Relaxed structures: Li2CeN2

Films of Li2CeN2 with (10-11) faces were cut to different thicknesses. Each has the bulk's composition, and bare surfaces. The in-plane lattice was held at the bulk's, and all atoms relaxed.

Li2CeN2 (P-3m1), relaxed in N12 (VASP):
{"group": "P-3m1", "cell": {"a": 3.569, "c": 5.4}, "sites": [["Ce", "1a", 0, 0, 0], ["Li", "2d", "1/3", "2/3", 0.3948], ["N", "2d", "1/3", "2/3", 0.7731]]}

Li2CeN2 (P-3m1), relaxed in HSE06 (VASP):
{"group": "P-3m1", "cell": {"a": 3.545, "c": 5.412}, "sites": [["Ce", "1a", 0, 0, 0], ["Li", "2d", "1/3", "2/3", 0.3958], ["N", "2d", "1/3", "2/3", 0.7747]]}

The (10-11) surface of Li2CeN2 (P-3m1), 5.4 Å film, relaxed in r2SCAN (VASP):
10
Lattice="3.5703 0 0 -1.7851 6.2491 0 0 0 17.134" pbc="T T F"
Li 0 4.97 6.626
N 0 0.04 7.048
Ce 1.785 1.529 7.221
N 0 3.16 7.646
Li 1.785 4.419 8.027
Li 0 0.195 9.107
N 1.785 1.454 9.488
Ce 0 3.084 9.913
N 1.785 4.573 10.086
Li 0 5.893 10.508

The (10-11) surface of Li2CeN2 (P-3m1), 5.4 Å film, relaxed in PBEsol (VASP):
10
Lattice="3.559 0 0 -1.7795 6.2131 0 0 0 17.134" pbc="T T F"
Li 0 4.944 6.635
N 0 0.053 7.051
Ce 1.779 1.53 7.224
N 0 3.123 7.653
Li 1.779 4.391 8.035
Li 0 0.196 9.099
N 1.779 1.464 9.481
Ce 0 3.057 9.911
N 1.779 4.534 10.083
Li 0 5.857 10.499

The (10-11) surface of Li2CeN2 (P-3m1), 5.4 Å film, relaxed in N12 (VASP):
10
Lattice="3.5685 0 0 -1.7842 6.2212 0 0 0 17.134" pbc="T T F"
Li 0 4.938 6.644
N 0 0.04 7.052
Ce 1.784 1.529 7.212
N 0 3.128 7.64
Li 1.784 4.393 8.036
Li 0 0.2 9.098
N 1.784 1.465 9.494
Ce 0 3.064 9.922
N 1.784 4.553 10.082
Li 0 5.876 10.49

The (10-11) surface of Li2CeN2 (P-3m1), 8.0 Å film, relaxed in r2SCAN (VASP):
15
Lattice="3.5703 0 0 -1.7851 6.2491 0 0 0 19.8102" pbc="T T F"
Li 0 4.953 6.601
N 0 0.031 7.089
Ce 1.785 1.521 7.229
N 0 3.151 7.57
Li 1.785 4.441 8.013
Li 0 0.206 9.182
N 1.785 1.48 9.541
Ce 0 3.076 9.905
N 1.785 4.672 10.269
Li 0 5.945 10.628
Li 1.785 1.71 11.797
N 0 3.001 12.24
Ce 1.785 4.63 12.581
N 0 6.121 12.721
Li 0 1.198 13.209

The (10-11) surface of Li2CeN2 (P-3m1), 8.0 Å film, relaxed in PBEsol (VASP):
15
Lattice="3.559 0 0 -1.7795 6.2131 0 0 0 19.8102" pbc="T T F"
Li 0 4.926 6.608
N 0 0.043 7.096
Ce 1.779 1.521 7.236
N 0 3.115 7.582
Li 1.779 4.424 8.04
Li 0 0.222 9.188
N 1.779 1.485 9.537
Ce 0 3.058 9.905
N 1.779 4.631 10.273
Li 0 5.894 10.622
Li 1.779 1.692 11.77
N 0 3.001 12.229
Ce 1.779 4.596 12.574
N 0 6.073 12.714
Li 0 1.19 13.202

The (10-11) surface of Li2CeN2 (P-3m1), 8.0 Å film, relaxed in N12 (VASP):
15
Lattice="3.5685 0 0 -1.7842 6.2212 0 0 0 19.8102" pbc="T T F"
Li 0 4.927 6.626
N 0 0.032 7.097
Ce 1.784 1.517 7.225
N 0 3.127 7.576
Li 1.784 4.43 8.051
Li 0 0.225 9.195
N 1.784 1.479 9.541
Ce 0 3.062 9.905
N 1.784 4.645 10.269
Li 0 5.899 10.615
Li 1.784 1.695 11.76
N 0 2.997 12.234
Ce 1.784 4.607 12.586
N 0 6.093 12.713
Li 0 1.197 13.184

The (10-11) surface of Li2CeN2 (P-3m1), 8.0 Å film, relaxed in HSE06 (VASP):
15
Lattice="3.5445 0 0 -1.7723 6.2208 0 0 0 19.8102" pbc="T T F"
Li 0 4.942 6.614
N 0 0.058 7.093
Ce 1.772 1.52 7.262
N 0 3.136 7.594
Li 1.772 4.44 8.02
Li 0 0.211 9.194
N 1.772 1.481 9.537
Ce 0 3.062 9.905
N 1.772 4.643 10.273
Li 0 5.913 10.617
Li 1.772 1.684 11.79
N 0 2.987 12.216
Ce 1.772 4.603 12.548
N 0 6.066 12.718
Li 0 1.181 13.196

The (10-11) surface of Li2CeN2 (P-3m1), 10.7 Å film, relaxed in r2SCAN (VASP):
20
Lattice="3.5703 0 0 -1.7851 6.2491 0 0 0 22.4863" pbc="T T F"
Li 0 4.971 6.582
N 0 0.054 7.061
Ce 1.785 1.544 7.209
N 0 3.161 7.556
Li 1.785 4.469 8.01
Li 0 0.221 9.148
N 1.785 1.485 9.537
Ce 0 3.078 9.898
N 1.785 4.684 10.201
Li 0 5.968 10.577
Li 1.785 1.722 11.91
N 0 3.005 12.286
Ce 1.785 4.612 12.589
N 0 6.204 12.949
Li 0 1.219 13.339
Li 0 3.221 14.476
N 1.785 4.529 14.93
Ce 0 6.146 15.277
N 0 1.387 15.425
Li 1.785 2.719 15.904

The (10-11) surface of Li2CeN2 (P-3m1), 10.7 Å film, relaxed in PBEsol (VASP):
20
Lattice="3.559 0 0 -1.7795 6.2131 0 0 0 22.4863" pbc="T T F"
Li 0 4.928 6.606
N 0 0.048 7.082
Ce 1.779 1.526 7.228
N 0 3.109 7.576
Li 1.779 4.421 8.035
Li 0 0.221 9.161
N 1.779 1.484 9.544
Ce 0 3.053 9.906
N 1.779 4.636 10.214
Li 0 5.925 10.599
Li 1.779 1.72 11.888
N 0 3.009 12.273
Ce 1.779 4.592 12.58
N 0 6.161 12.943
Li 0 1.211 13.325
Li 0 3.224 14.451
N 1.779 4.536 14.91
Ce 0 6.12 15.259
N 0 1.384 15.404
Li 1.779 2.718 15.88

The (10-11) surface of Li2CeN2 (P-3m1), 10.7 Å film, relaxed in N12 (VASP):
20
Lattice="3.5685 0 0 -1.7842 6.2212 0 0 0 22.4863" pbc="T T F"
Li 0 4.944 6.614
N 0 0.047 7.069
Ce 1.784 1.538 7.202
N 0 3.129 7.561
Li 1.784 4.432 8.032
Li 0 0.23 9.145
N 1.784 1.485 9.534
Ce 0 3.053 9.905
N 1.784 4.656 10.205
Li 0 5.936 10.578
Li 1.784 1.719 11.908
N 0 3 12.281
Ce 1.784 4.602 12.581
N 0 6.17 12.952
Li 0 1.204 13.342
Li 0 3.223 14.454
N 1.784 4.526 14.925
Ce 0 6.118 15.285
N 0 1.387 15.418
Li 1.784 2.712 15.872

The (10-11) surface of Li2CeN2 (P-3m1), 10.7 Å film, relaxed in HSE06 (VASP):
20
Lattice="3.5445 0 0 -1.7723 6.2208 0 0 0 22.4863" pbc="T T F"
Li 0 4.953 6.61
N 0 0.072 7.084
Ce 1.772 1.534 7.258
N 0 3.14 7.588
Li 1.772 4.448 8.023
Li 0 0.218 9.176
N 1.772 1.491 9.552
Ce 0 3.077 9.905
N 1.772 4.653 10.223
Li 0 5.942 10.606
Li 1.772 1.712 11.88
N 0 3.002 12.263
Ce 1.772 4.578 12.582
N 0 6.164 12.934
Li 0 1.216 13.31
Li 0 3.206 14.463
N 1.772 4.515 14.898
Ce 0 6.12 15.229
N 0 1.362 15.403
Li 1.772 2.702 15.876
